ScSi2NbO8 (I-4)

The starting structure is that of ZrGeO4 (I4_1/a), with Ge replaced by Si and Zr replaced by equal parts of Sc and Nb in one ordered arrangement.

Method
r2SCAN: meta-GGA DFT (our DFT code), gave the structure
HSE06: hybrid DFT (VASP), at the r2SCAN geometry

Computing times, on virtual CPUs of a shared AMD EPYC server
Method | k-points | One run
r2SCAN (our DFT code) | 6×6×6 | 48 s on 1 CPU
r2SCAN+rVV10 (our DFT code) | 6×6×6 | 26 s on 1 CPU
SCAN+rVV10 (VASP) | 6×6×6 | not given
HSE06 (VASP) | 3×3×3 | not given
DSH+SOC (our DFT code) | 3×3×3 | 2.2 min on 2 CPUs
One run is the wall time to compute the 12-atom cell from scratch, at fixed geometry with those k-points, plus any analysis of its bands, orbitals and charges, which differs between methods. One run of DSH+SOC (our DFT code) leaves out the run for its permittivity.

For the thermal conductivity, force constants were fitted to randomly displaced supercells, with k-meshes of their own, for the phonons' Boltzmann equation with three-phonon, four-phonon and isotope scattering. The crystal is perfect, ordered and at its 0 K volume, and conduction and scattering by electrons are left out. With r2SCAN or PBEsol, half of about 90 measured crystals came within a fifth and nine in ten within a factor of 2, not counting the softest and most anharmonic, for which no value is given. A learned potential lacks long-range dipole forces, and is typically 10 to 25% from DFT.

Structure
The crystal is tetragonal (I-4). Its primitive cell in fractional coordinates:
a, b, c = 4.662, 4.662, 6.152 Å; α, β, γ = 112.26°, 112.26°, 90°
O 0.8269 0.9092 0.3378
O 0.1923 0.0981 0.8546
O 0.6623 0.7566 0.8546
O 0.5109 0.4286 0.3378
O 0.2434 0.8077 0.1454
O 0.0908 0.4891 0.6622
O 0.5714 0.1731 0.6622
O 0.9019 0.3377 0.1454
Si 0.75 0.25 0.5
Si 0 0 0
Sc 0.25 0.75 0.5
Nb 0.5 0.5 0

Properties
Method | Band gap (eV) | Formation energy (eV/atom) | Volume per atom (Å³) | Mean lattice thermal conductivity at 300 K (W/(m K))
r2SCAN | 3.25 | −3.089 | 9.41 | 12.9
HSE06 | 4.40 | n/a | n/a | n/a

In r2SCAN the gap is nearly direct; the valence edge is mainly O p; the conduction edge is mainly Nb d.

Stability
At 0 K, r2SCAN finds no imaginary vibration at the zone centre.